Relaxed structures: LuF3

Films of LuF3 with (11-20) faces were cut to different thicknesses. Each has the bulk's composition, and bare surfaces. The in-plane lattice was held at the bulk's, and all atoms relaxed.

LuF3 (P-3m1), relaxed in PBE (GPAW):
{"group": "P-3m1", "cell": {"a": 3.926, "c": 4.315}, "sites": [["F", "1a", 0, 0, 0], ["F", "2d", "1/3", "2/3", 0.606], ["Lu", "1b", 0, 0, 0.5]]}

The (11-20) surface of LuF3 (P-3m1), 3.9 Å film, relaxed in PBE (GPAW):
8
Lattice="4.3157 0 0 0 6.7987 0 0 0 14.9363" pbc="T T F"
F 2.158 1.699 6.128
F 2.157 5.099 6.128
F 0 0 7.469
Lu 2.158 0 7.469
F 0 3.399 7.467
Lu 2.158 3.399 7.468
F 2.157 1.7 8.809
F 2.158 5.099 8.809

The (11-20) surface of LuF3 (P-3m1), 5.8 Å film, relaxed in PBE (GPAW):
12
Lattice="4.3157 0 0 0 6.7987 0 0 0 16.8727" pbc="T T F"
F 0 3.399 5.905
Lu 2.158 3.399 6.634
F 1.848 1.301 6.69
F 2.468 5.498 6.69
F 0 0 8.436
Lu 2.158 0 8.436
F 3.168 2.696 8.436
F 1.148 4.103 8.436
F 1.848 1.301 10.183
Lu 2.158 3.399 10.238
F 2.468 5.498 10.183
F 0 3.399 10.967

The (11-20) surface of LuF3 (P-3m1), 7.7 Å film, relaxed in PBE (GPAW):
16
Lattice="4.3157 0 0 0 6.7987 0 0 0 18.809" pbc="T T F"
F 0 3.399 6.329
F 1.956 1.321 6.427
F 2.36 5.478 6.427
Lu 2.158 3.399 6.835
F 0 0 8.045
Lu 2.158 0 8.159
F 2.824 2.34 8.618
F 1.492 4.458 8.618
F 1.492 1.059 10.191
F 2.824 5.74 10.191
Lu 2.158 3.399 10.65
F 0 3.399 10.764
Lu 2.158 0 11.974
F 2.36 2.079 12.383
F 1.956 4.72 12.383
F 0 0 12.48
